Relaxed structures: MoP

A uniaxial stress strained MoP along [11-20]. Positive strain is tensile. The atoms and the rest of the lattice relaxed, so that the only stress is the imposed one.

MoP (P-6m2), -0.5% uniaxial strain along [11-20], relaxed in PBEsol (our DFT code):
{"group": "Amm2", "cell": {"a": 3.175, "b": 3.192, "c": 5.564}, "sites": [["Mo", "2a", 0, 0, 0.9997], ["P", "2b", 0.5, 0, 0.667]]}

MoP (P-6m2), -0.5% uniaxial strain along [11-20], relaxed in PBE (VASP):
{"group": "Amm2", "cell": {"a": 3.197, "b": 3.227, "c": 5.624}, "sites": [["Mo", "2a", 0, 0, 0.9997], ["P", "2b", 0.5, 0, 0.667]]}

MoP (P-6m2), -1% uniaxial strain along [11-20], relaxed in PBEsol (our DFT code):
{"group": "Amm2", "cell": {"a": 3.178, "b": 3.176, "c": 5.572}, "sites": [["Mo", "2a", 0, 0, 0.9994], ["P", "2b", 0.5, 0, 0.6673]]}

MoP (P-6m2), -1% uniaxial strain along [11-20], relaxed in PBE (VASP):
{"group": "Amm2", "cell": {"a": 3.2, "b": 3.21, "c": 5.632}, "sites": [["Mo", "2a", 0, 0, 0.9994], ["P", "2b", 0.5, 0, 0.6673]]}

MoP (P-6m2), -1.5% uniaxial strain along [11-20], relaxed in PBEsol (our DFT code):
{"group": "Amm2", "cell": {"a": 3.182, "b": 3.16, "c": 5.579}, "sites": [["Mo", "2a", 0, 0, 0.9991], ["P", "2b", 0.5, 0, 0.6676]]}

MoP (P-6m2), -1.5% uniaxial strain along [11-20], relaxed in PBE (VASP):
{"group": "Amm2", "cell": {"a": 3.204, "b": 3.194, "c": 5.639}, "sites": [["Mo", "2a", 0, 0, 0.9991], ["P", "2b", 0.5, 0, 0.6676]]}

MoP (P-6m2), -1.5% uniaxial strain along [11-20], relaxed in r2SCAN (our DFT code):
{"group": "Amm2", "cell": {"a": 3.19, "b": 3.188, "c": 5.627}, "sites": [["Mo", "2a", 0, 0, 0.9992], ["P", "2b", 0.5, 0, 0.6675]]}

MoP (P-6m2), -1.5% uniaxial strain along [11-20], other dimensions held, relaxed in PBEsol (our DFT code):
{"group": "Amm2", "cell": {"a": 3.171, "b": 3.16, "c": 5.556}, "sites": [["Mo", "2a", 0, 0, 0.9992], ["P", "2b", 0.5, 0, 0.6674]]}

MoP (P-6m2), -1.5% uniaxial strain along [11-20], other dimensions held, relaxed in PBE (VASP):
{"group": "Amm2", "cell": {"a": 3.193, "b": 3.194, "c": 5.617}, "sites": [["Mo", "2a", 0, 0, 0.9993], ["P", "2b", 0.5, 0, 0.6674]]}
